Relaxed structures: HfTi3N4

One point defect at a time was put into HfTi3N4: N vacancy (next to 1 Hf and 5 Ti); Hf-on-Ti antisite (site 1 of 2). The perfect cell has 32 atoms. Its lattice was held, and the atoms relaxed.

HfTi3N4 (Cmmm), relaxed in PBEsol (VASP):
{"group": "Cmmm", "cell": {"a": 6.054, "b": 8.579, "c": 3.04}, "sites": [["Hf", "2c", 0, 0.5, 0.5], ["N", "4g", 0.2425, 0, 0], ["N", "4j", 0, 0.2462, 0.5], ["Ti", "2d", 0, 0, 0.5], ["Ti", "4e", 0.25, 0.25, 0]]}

A neutral N vacancy (next to 1 Hf and 5 Ti) in HfTi3N4 (Cmmm), 32-atom cell, relaxed in PBEsol (VASP):
{"group": "Fmm2", "cell": {"a": 6.08, "b": 12.108, "c": 17.157}, "sites": [["Hf", "4a", 0, 0, 0.0002], ["Hf", "4a", 0, 0, 0.4983], ["Hf", "8c", 0, 0.25, 0.2498], ["N", "4a", 0, 0, 0.1268], ["N", "4a", 0, 0, 0.3737], ["N", "4a", 0, 0, 0.8738], ["N", "8c", 0, 0.2477, 0.6229], ["N", "8c", 0, 0.25, 0.3769], ["N", "16e", 0.2489, 0.1207, 0.7495], ["N", "16e", 0.2497, 0.1287, 0.4998], ["Ti", "4a", 0, 0, 0.2499], ["Ti", "4a", 0, 0, 0.7557], ["Ti", "8c", 0, 0.2491, 0.0005], ["Ti", "16e", 0.2391, 0.1304, 0.1246], ["Ti", "16e", 0.2498, 0.124, 0.8748]]}

A neutral Hf-on-Ti antisite (site 1 of 2) in HfTi3N4 (Cmmm), 32-atom cell, relaxed in PBEsol (VASP):
{"group": "C2/m", "cell": {"a": 12.108, "b": 6.08, "c": 10.5, "beta": 125.21}, "sites": [["Hf", "2d", 0, 0.5, 0.5], ["Hf", "8j", 0, 0.2482, 0.2474], ["N", "4i", 0.1282, 0.5, 0.2492], ["N", "4i", 0.1283, 0, 0.7501], ["N", "4i", 0.1297, 0, 0.2498], ["N", "4i", 0.1305, 0.5, 0.7545], ["N", "8j", 0.1272, 0.25, 0.0042], ["N", "8j", 0.1285, 0.2467, 0.5033], ["Ti", "2a", 0, 0, 0], ["Ti", "2b", 0, 0.5, 0], ["Ti", "2c", 0, 0, 0.5], ["Ti", "4i", 0.2474, 0, 0.5009], ["Ti", "4i", 0.2498, 0.5, 0.0002], ["Ti", "8j", 0.2483, 0.2534, 0.2476]]}
